Relaxed structures: TaTi3Si4C8

Hydrostatic pressure was applied to TaTi3Si4C8. The atoms and the lattice relaxed at each pressure.

TaTi3Si4C8 (R3m), relaxed in r2SCAN:
{"group": "R3m", "cell": {"a": 3.188, "c": 64.653}, "sites": [["C", "3a", 0, 0, 0.0022], ["C", "3a", 0, 0, 0.1232], ["C", "3a", 0, 0, 0.2525], ["C", "3a", 0, 0, 0.3739], ["C", "3a", 0, 0, 0.5007], ["C", "3a", 0, 0, 0.6242], ["C", "3a", 0, 0, 0.7515], ["C", "3a", 0, 0, 0.8725], ["Si", "3a", 0, 0, 0.0317], ["Si", "3a", 0, 0, 0.2826], ["Si", "3a", 0, 0, 0.53], ["Si", "3a", 0, 0, 0.7809], ["Ta", "3a", 0, 0, 0.9056], ["Ti", "3a", 0, 0, 0.1554], ["Ti", "3a", 0, 0, 0.4062], ["Ti", "3a", 0, 0, 0.6569]]}

TaTi3Si4C8 (R3m), relaxed in PBEsol:
{"group": "R3m", "cell": {"a": 3.175, "c": 64.522}, "sites": [["C", "3a", 0, 0, 0.1275], ["C", "3a", 0, 0, 0.2485], ["C", "3a", 0, 0, 0.3758], ["C", "3a", 0, 0, 0.4994], ["C", "3a", 0, 0, 0.6261], ["C", "3a", 0, 0, 0.7475], ["C", "3a", 0, 0, 0.8768], ["C", "3a", 0, 0, 0.9978], ["Si", "3a", 0, 0, 0.219], ["Si", "3a", 0, 0, 0.4701], ["Si", "3a", 0, 0, 0.7172], ["Si", "3a", 0, 0, 0.9682], ["Ta", "3a", 0, 0, 0.0945], ["Ti", "3a", 0, 0, 0.3431], ["Ti", "3a", 0, 0, 0.5939], ["Ti", "3a", 0, 0, 0.8447]]}

TaTi3Si4C8 (R3m), relaxed in HSE06:
{"group": "R3m", "cell": {"a": 3.183, "c": 64.432}, "sites": [["C", "3a", 0, 0, 0.0021], ["C", "3a", 0, 0, 0.1232], ["C", "3a", 0, 0, 0.2526], ["C", "3a", 0, 0, 0.3739], ["C", "3a", 0, 0, 0.5005], ["C", "3a", 0, 0, 0.6244], ["C", "3a", 0, 0, 0.7513], ["C", "3a", 0, 0, 0.8725], ["Si", "3a", 0, 0, 0.0317], ["Si", "3a", 0, 0, 0.2826], ["Si", "3a", 0, 0, 0.53], ["Si", "3a", 0, 0, 0.7809], ["Ta", "3a", 0, 0, 0.9057], ["Ti", "3a", 0, 0, 0.1554], ["Ti", "3a", 0, 0, 0.4062], ["Ti", "3a", 0, 0, 0.6569]]}

TaTi3Si4C8 (R3m), at 2 GPa, relaxed in r2SCAN:
{"group": "R3m", "cell": {"a": 3.178, "c": 64.434}, "sites": [["C", "3a", 0, 0, 0.0022], ["C", "3a", 0, 0, 0.1232], ["C", "3a", 0, 0, 0.2526], ["C", "3a", 0, 0, 0.3739], ["C", "3a", 0, 0, 0.5007], ["C", "3a", 0, 0, 0.6242], ["C", "3a", 0, 0, 0.7515], ["C", "3a", 0, 0, 0.8724], ["Si", "3a", 0, 0, 0.0317], ["Si", "3a", 0, 0, 0.2826], ["Si", "3a", 0, 0, 0.53], ["Si", "3a", 0, 0, 0.7809], ["Ta", "3a", 0, 0, 0.9056], ["Ti", "3a", 0, 0, 0.1554], ["Ti", "3a", 0, 0, 0.4062], ["Ti", "3a", 0, 0, 0.6569]]}

TaTi3Si4C8 (R3m), at 2 GPa, relaxed in PBEsol:
{"group": "R3m", "cell": {"a": 3.164, "c": 64.302}, "sites": [["C", "3a", 0, 0, 0.1275], ["C", "3a", 0, 0, 0.2485], ["C", "3a", 0, 0, 0.3758], ["C", "3a", 0, 0, 0.4994], ["C", "3a", 0, 0, 0.6261], ["C", "3a", 0, 0, 0.7474], ["C", "3a", 0, 0, 0.8768], ["C", "3a", 0, 0, 0.9978], ["Si", "3a", 0, 0, 0.219], ["Si", "3a", 0, 0, 0.4701], ["Si", "3a", 0, 0, 0.7172], ["Si", "3a", 0, 0, 0.9682], ["Ta", "3a", 0, 0, 0.0945], ["Ti", "3a", 0, 0, 0.3432], ["Ti", "3a", 0, 0, 0.5939], ["Ti", "3a", 0, 0, 0.8447]]}

TaTi3Si4C8 (R3m), at 2 GPa, relaxed in HSE06:
{"group": "R3m", "cell": {"a": 3.173, "c": 64.222}, "sites": [["C", "3a", 0, 0, 0.1276], ["C", "3a", 0, 0, 0.2486], ["C", "3a", 0, 0, 0.3756], ["C", "3a", 0, 0, 0.4995], ["C", "3a", 0, 0, 0.6261], ["C", "3a", 0, 0, 0.7473], ["C", "3a", 0, 0, 0.8768], ["C", "3a", 0, 0, 0.9979], ["Si", "3a", 0, 0, 0.2191], ["Si", "3a", 0, 0, 0.47], ["Si", "3a", 0, 0, 0.7174], ["Si", "3a", 0, 0, 0.9683], ["Ta", "3a", 0, 0, 0.0943], ["Ti", "3a", 0, 0, 0.3431], ["Ti", "3a", 0, 0, 0.5938], ["Ti", "3a", 0, 0, 0.8446]]}

TaTi3Si4C8 (R3m), at 4 GPa, relaxed in r2SCAN:
{"group": "R3m", "cell": {"a": 3.167, "c": 64.23}, "sites": [["C", "3a", 0, 0, 0.1276], ["C", "3a", 0, 0, 0.2485], ["C", "3a", 0, 0, 0.3758], ["C", "3a", 0, 0, 0.4993], ["C", "3a", 0, 0, 0.6261], ["C", "3a", 0, 0, 0.7473], ["C", "3a", 0, 0, 0.8769], ["C", "3a", 0, 0, 0.9978], ["Si", "3a", 0, 0, 0.2191], ["Si", "3a", 0, 0, 0.47], ["Si", "3a", 0, 0, 0.7174], ["Si", "3a", 0, 0, 0.9683], ["Ta", "3a", 0, 0, 0.0944], ["Ti", "3a", 0, 0, 0.3431], ["Ti", "3a", 0, 0, 0.5938], ["Ti", "3a", 0, 0, 0.8446]]}

TaTi3Si4C8 (R3m), at 4 GPa, relaxed in PBEsol:
{"group": "R3m", "cell": {"a": 3.154, "c": 64.097}, "sites": [["C", "3a", 0, 0, 0.0022], ["C", "3a", 0, 0, 0.1232], ["C", "3a", 0, 0, 0.2527], ["C", "3a", 0, 0, 0.3739], ["C", "3a", 0, 0, 0.5006], ["C", "3a", 0, 0, 0.6243], ["C", "3a", 0, 0, 0.7515], ["C", "3a", 0, 0, 0.8725], ["Si", "3a", 0, 0, 0.0318], ["Si", "3a", 0, 0, 0.2828], ["Si", "3a", 0, 0, 0.5299], ["Si", "3a", 0, 0, 0.781], ["Ta", "3a", 0, 0, 0.9055], ["Ti", "3a", 0, 0, 0.1552], ["Ti", "3a", 0, 0, 0.4061], ["Ti", "3a", 0, 0, 0.6568]]}

TaTi3Si4C8 (R3m), at 4 GPa, relaxed in HSE06:
{"group": "R3m", "cell": {"a": 3.163, "c": 64.023}, "sites": [["C", "3a", 0, 0, 0.1276], ["C", "3a", 0, 0, 0.2486], ["C", "3a", 0, 0, 0.3756], ["C", "3a", 0, 0, 0.4995], ["C", "3a", 0, 0, 0.6261], ["C", "3a", 0, 0, 0.7473], ["C", "3a", 0, 0, 0.8768], ["C", "3a", 0, 0, 0.9979], ["Si", "3a", 0, 0, 0.2191], ["Si", "3a", 0, 0, 0.47], ["Si", "3a", 0, 0, 0.7173], ["Si", "3a", 0, 0, 0.9683], ["Ta", "3a", 0, 0, 0.0943], ["Ti", "3a", 0, 0, 0.3431], ["Ti", "3a", 0, 0, 0.5938], ["Ti", "3a", 0, 0, 0.8446]]}

TaTi3Si4C8 (R3m), at 6 GPa, relaxed in r2SCAN:
{"group": "R3m", "cell": {"a": 3.157, "c": 64.035}, "sites": [["C", "3a", 0, 0, 0.1276], ["C", "3a", 0, 0, 0.2485], ["C", "3a", 0, 0, 0.3758], ["C", "3a", 0, 0, 0.4993], ["C", "3a", 0, 0, 0.6261], ["C", "3a", 0, 0, 0.7473], ["C", "3a", 0, 0, 0.8769], ["C", "3a", 0, 0, 0.9977], ["Si", "3a", 0, 0, 0.2191], ["Si", "3a", 0, 0, 0.47], ["Si", "3a", 0, 0, 0.7173], ["Si", "3a", 0, 0, 0.9683], ["Ta", "3a", 0, 0, 0.0944], ["Ti", "3a", 0, 0, 0.3431], ["Ti", "3a", 0, 0, 0.5939], ["Ti", "3a", 0, 0, 0.8447]]}

TaTi3Si4C8 (R3m), at 6 GPa, relaxed in PBEsol:
{"group": "R3m", "cell": {"a": 3.144, "c": 63.9}, "sites": [["C", "3a", 0, 0, 0.0023], ["C", "3a", 0, 0, 0.1232], ["C", "3a", 0, 0, 0.2527], ["C", "3a", 0, 0, 0.3739], ["C", "3a", 0, 0, 0.5006], ["C", "3a", 0, 0, 0.6243], ["C", "3a", 0, 0, 0.7515], ["C", "3a", 0, 0, 0.8724], ["Si", "3a", 0, 0, 0.0318], ["Si", "3a", 0, 0, 0.2829], ["Si", "3a", 0, 0, 0.5299], ["Si", "3a", 0, 0, 0.781], ["Ta", "3a", 0, 0, 0.9055], ["Ti", "3a", 0, 0, 0.1552], ["Ti", "3a", 0, 0, 0.406], ["Ti", "3a", 0, 0, 0.6568]]}

TaTi3Si4C8 (R3m), at 6 GPa, relaxed in HSE06:
{"group": "R3m", "cell": {"a": 3.153, "c": 63.834}, "sites": [["C", "3a", 0, 0, 0.1276], ["C", "3a", 0, 0, 0.2486], ["C", "3a", 0, 0, 0.3756], ["C", "3a", 0, 0, 0.4995], ["C", "3a", 0, 0, 0.6261], ["C", "3a", 0, 0, 0.7472], ["C", "3a", 0, 0, 0.8769], ["C", "3a", 0, 0, 0.9979], ["Si", "3a", 0, 0, 0.2191], ["Si", "3a", 0, 0, 0.47], ["Si", "3a", 0, 0, 0.7173], ["Si", "3a", 0, 0, 0.9682], ["Ta", "3a", 0, 0, 0.0943], ["Ti", "3a", 0, 0, 0.3431], ["Ti", "3a", 0, 0, 0.5938], ["Ti", "3a", 0, 0, 0.8447]]}

TaTi3Si4C8 (R3m), at 8 GPa, relaxed in r2SCAN:
{"group": "R3m", "cell": {"a": 3.148, "c": 63.847}, "sites": [["C", "3a", 0, 0, 0.1276], ["C", "3a", 0, 0, 0.2485], ["C", "3a", 0, 0, 0.3757], ["C", "3a", 0, 0, 0.4993], ["C", "3a", 0, 0, 0.6261], ["C", "3a", 0, 0, 0.7472], ["C", "3a", 0, 0, 0.8769], ["C", "3a", 0, 0, 0.9977], ["Si", "3a", 0, 0, 0.2191], ["Si", "3a", 0, 0, 0.47], ["Si", "3a", 0, 0, 0.7173], ["Si", "3a", 0, 0, 0.9682], ["Ta", "3a", 0, 0, 0.0944], ["Ti", "3a", 0, 0, 0.3431], ["Ti", "3a", 0, 0, 0.5939], ["Ti", "3a", 0, 0, 0.8447]]}

TaTi3Si4C8 (R3m), at 8 GPa, relaxed in PBEsol:
{"group": "R3m", "cell": {"a": 3.134, "c": 63.712}, "sites": [["C", "3a", 0, 0, 0.1276], ["C", "3a", 0, 0, 0.2485], ["C", "3a", 0, 0, 0.3757], ["C", "3a", 0, 0, 0.4994], ["C", "3a", 0, 0, 0.6261], ["C", "3a", 0, 0, 0.7472], ["C", "3a", 0, 0, 0.8769], ["C", "3a", 0, 0, 0.9977], ["Si", "3a", 0, 0, 0.219], ["Si", "3a", 0, 0, 0.4701], ["Si", "3a", 0, 0, 0.7171], ["Si", "3a", 0, 0, 0.9682], ["Ta", "3a", 0, 0, 0.0945], ["Ti", "3a", 0, 0, 0.3432], ["Ti", "3a", 0, 0, 0.594], ["Ti", "3a", 0, 0, 0.8448]]}

TaTi3Si4C8 (R3m), at 8 GPa, relaxed in HSE06:
{"group": "R3m", "cell": {"a": 3.144, "c": 63.651}, "sites": [["C", "3a", 0, 0, 0.1277], ["C", "3a", 0, 0, 0.2486], ["C", "3a", 0, 0, 0.3755], ["C", "3a", 0, 0, 0.4995], ["C", "3a", 0, 0, 0.6261], ["C", "3a", 0, 0, 0.7472], ["C", "3a", 0, 0, 0.8769], ["C", "3a", 0, 0, 0.9978], ["Si", "3a", 0, 0, 0.2191], ["Si", "3a", 0, 0, 0.47], ["Si", "3a", 0, 0, 0.7173], ["Si", "3a", 0, 0, 0.9682], ["Ta", "3a", 0, 0, 0.0944], ["Ti", "3a", 0, 0, 0.3431], ["Ti", "3a", 0, 0, 0.5939], ["Ti", "3a", 0, 0, 0.8447]]}
